Relaxed structures: ZrHfCu2

Hydrostatic pressure was applied to ZrHfCu2. The atoms and the lattice relaxed at each pressure.

ZrHfCu2 (Pmma), at 4 GPa, relaxed in PBE (VASP):
{"group": "Pmma", "cell": {"a": 4.098, "b": 3.179, "c": 10.352}, "sites": [["Cu", "2e", 0.25, 0, 0.929], ["Cu", "2f", 0.25, 0.5, 0.4295], ["Hf", "2e", 0.25, 0, 0.6521], ["Zr", "2f", 0.25, 0.5, 0.1556]]}

ZrHfCu2 (Pmma), at 8 GPa, relaxed in PBE (VASP):
{"group": "Pmma", "cell": {"a": 4.065, "b": 3.139, "c": 10.282}, "sites": [["Cu", "2e", 0.25, 0, 0.9292], ["Cu", "2f", 0.25, 0.5, 0.4297], ["Hf", "2e", 0.25, 0, 0.6527], ["Zr", "2f", 0.25, 0.5, 0.156]]}

ZrHfCu2 (Pmma), at 16 GPa, relaxed in PBE (VASP):
{"group": "Pmma", "cell": {"a": 4.008, "b": 3.069, "c": 10.166}, "sites": [["Cu", "2e", 0.25, 0, 0.9296], ["Cu", "2f", 0.25, 0.5, 0.4301], ["Hf", "2e", 0.25, 0, 0.6539], ["Zr", "2f", 0.25, 0.5, 0.1567]]}
